Relaxed structures: Ti2CrCoPt2Al2

A uniaxial stress strained Ti2CrCoPt2Al2 along [100]. Positive strain is tensile. Indices refer to the conventional cell of the ordered crystal (Pmmm). On the tetragonal axes of the simpler crystal in which Cr and Co aren't told apart, [100] is of the type <100>. The atoms and the rest of the lattice relaxed, so that the only stress is the imposed one.

Ti2CrCoPt2Al2 (Pmmm), -0.75% uniaxial strain along [100], spin-polarized, relaxed in PBEsol (Quantum ESPRESSO):
{"group": "Pmmm", "cell": {"a": 4.125, "b": 4.279, "c": 6.136}, "sites": [["Al", "2r", 0, 0.5, 0.2548], ["Co", "1h", 0.5, 0.5, 0.5], ["Cr", "1a", 0, 0, 0], ["Pt", "1c", 0, 0, 0.5], ["Pt", "1f", 0.5, 0.5, 0], ["Ti", "2s", 0.5, 0, 0.2432]]}

Ti2CrCoPt2Al2 (Pmmm), +0.75% uniaxial strain along [100], spin-polarized, relaxed in PBEsol (Quantum ESPRESSO):
{"group": "Pmmm", "cell": {"a": 4.187, "b": 4.274, "c": 6.079}, "sites": [["Al", "2r", 0, 0.5, 0.2541], ["Co", "1h", 0.5, 0.5, 0.5], ["Cr", "1a", 0, 0, 0], ["Pt", "1c", 0, 0, 0.5], ["Pt", "1f", 0.5, 0.5, 0], ["Ti", "2s", 0.5, 0, 0.2449]]}

Ti2CrCoPt2Al2 (Pmmm), +1.5% uniaxial strain along [100], spin-polarized, relaxed in PBEsol (Quantum ESPRESSO):
{"group": "Pmmm", "cell": {"a": 4.218, "b": 4.271, "c": 6.053}, "sites": [["Al", "2r", 0, 0.5, 0.2539], ["Co", "1h", 0.5, 0.5, 0.5], ["Cr", "1a", 0, 0, 0], ["Pt", "1c", 0, 0, 0.5], ["Pt", "1f", 0.5, 0.5, 0], ["Ti", "2s", 0.5, 0, 0.2458]]}

Ti2CrCoPt2Al2 (Pmmm), +1.5% uniaxial strain along [100], other dimensions held, spin-polarized, relaxed in PBEsol (Quantum ESPRESSO):
{"group": "Pmmm", "cell": {"a": 4.218, "b": 4.277, "c": 6.107}, "sites": [["Al", "2r", 0, 0.5, 0.2538], ["Co", "1h", 0.5, 0.5, 0.5], ["Cr", "1a", 0, 0, 0], ["Pt", "1c", 0, 0, 0.5], ["Pt", "1f", 0.5, 0.5, 0], ["Ti", "2s", 0.5, 0, 0.2452]]}
